Relaxed structures: NaNiF3

One point defect at a time was put into NaNiF3: F vacancy (site 1 of 2); F vacancy (site 2 of 2); Ni vacancy. The perfect cell has 30 atoms. Its lattice was held, and the atoms relaxed.

NaNiF3 (Cmcm), spin-polarized, not the ground state, relaxed in r2SCAN (VASP):
{"group": "Cmcm", "cell": {"a": 3.001, "b": 9.912, "c": 7.32}, "sites": [["F", "4c", 0, 0.0771, 0.75], ["F", "8f", 0, 0.3702, 0.5584], ["Na", "4c", 0, 0.2528, 0.25], ["Ni", "4a", 0, 0, 0]]}

A neutral F vacancy (site 1 of 2) in NaNiF3 (Cmcm), 30-atom cell, spin-polarized, not the ground state, relaxed in r2SCAN (VASP):
{"group": "Amm2", "cell": {"a": 7.32, "b": 9.003, "c": 9.912}, "sites": [["F", "2b", 0.5, 0, 0.4055], ["F", "4c", 0.1908, 0, 0.9641], ["F", "4c", 0.3085, 0, 0.704], ["F", "4d", 0, 0.1666, 0.7573], ["F", "4e", 0.5, 0.1655, 0.9109], ["F", "8f", 0.1874, 0.1676, 0.4632], ["F", "8f", 0.2953, 0.1645, 0.2031], ["Na", "2a", 0, 0, 0.5884], ["Na", "2b", 0.5, 0, 0.0869], ["Na", "4d", 0, 0.17, 0.0847], ["Na", "4e", 0.5, 0.1641, 0.5758], ["Ni", "4c", 0.2336, 0, 0.3341], ["Ni", "8f", 0.25, 0.1667, 0.8339]]}

A neutral F vacancy (site 1 of 2) in NaNiF3 (Cmcm), 30-atom cell, spin-polarized, not the ground state, relaxed in PBEsol (Quantum ESPRESSO):
{"group": "Amm2", "cell": {"a": 7.32, "b": 9.068, "c": 10.004}, "sites": [["F", "2b", 0.5, 0, 0.4081], ["F", "4c", 0.1937, 0, 0.962], ["F", "4c", 0.3063, 0, 0.7061], ["F", "4d", 0, 0.1666, 0.7575], ["F", "4e", 0.5, 0.1666, 0.9096], ["F", "8f", 0.1888, 0.1675, 0.4605], ["F", "8f", 0.2916, 0.1632, 0.2057], ["Na", "2a", 0, 0, 0.5877], ["Na", "2b", 0.5, 0, 0.0856], ["Na", "4d", 0, 0.1701, 0.0834], ["Na", "4e", 0.5, 0.1642, 0.5769], ["Ni", "4c", 0.2376, 0, 0.3358], ["Ni", "8f", 0.2497, 0.1668, 0.8335]]}

A neutral F vacancy (site 2 of 2) in NaNiF3 (Cmcm), 30-atom cell, spin-polarized, not the ground state, relaxed in r2SCAN (VASP):
29
Lattice="4.5015 4.9559 0 -4.5015 4.9559 0 0 0 7.3205" pbc="T T T"
Ni 1.5 4.93 0.01
F -3.001 6.223 0.433
F -0.016 6.214 0.424
F 3.017 6.214 0.424
Na 1.501 7.397 1.721
F -1.57 4.177 1.838
F 1.5 4.196 1.844
F 0.069 9.133 1.838
Na -0.02 2.525 1.881
Na -1.48 7.48 1.881
F -3.001 6.323 3.232
F 0.068 6.328 3.259
F 2.933 6.328 3.259
Ni -4.395 4.967 3.651
Ni -1.607 4.967 3.651
Ni 1.5 4.985 3.67
F -0.051 3.712 4.091
F 3.052 3.712 4.091
F 0.048 0.739 5.483
Na -1.438 2.389 5.501
Na 1.501 2.473 5.473
F -1.549 5.695 5.483
F 1.5 5.721 5.518
Na -0.063 7.345 5.501
F -3.001 3.645 6.782
F -0.007 3.651 6.91
F 3.008 3.651 6.91
Ni -1.518 4.936 7.316
Ni 0.017 9.892 7.316

A neutral F vacancy (site 2 of 2) in NaNiF3 (Cmcm), 30-atom cell, spin-polarized, not the ground state, relaxed in PBEsol (VASP):
29
Lattice="4.5231 4.9883 0 -4.5231 4.9883 0 0 0 7.3136" pbc="T T T"
Ni 1.508 4.962 0.012
F -3.015 6.246 0.413
F -0.018 6.234 0.413
F 3.033 6.234 0.413
Na 1.508 7.445 1.719
F -1.584 4.209 1.848
F 1.508 4.226 1.845
F 0.077 9.197 1.848
Na -0.025 2.54 1.873
Na -1.483 7.528 1.873
F -3.015 6.304 3.242
F 0.09 6.381 3.273
F 2.925 6.381 3.273
Ni -4.449 5.009 3.642
Ni -1.582 5.009 3.642
Ni 1.508 5.027 3.667
F -0.041 3.755 4.071
F 3.056 3.755 4.071
F 0.049 0.733 5.468
Na -1.443 2.404 5.5
Na 1.508 2.488 5.467
F -1.557 5.721 5.468
F 1.508 5.756 5.517
Na -0.065 7.393 5.5
F -3.015 3.688 6.776
F -0.007 3.689 6.921
F 3.023 3.689 6.921
Ni -1.525 4.966 7.309
Ni 0.017 9.954 7.309
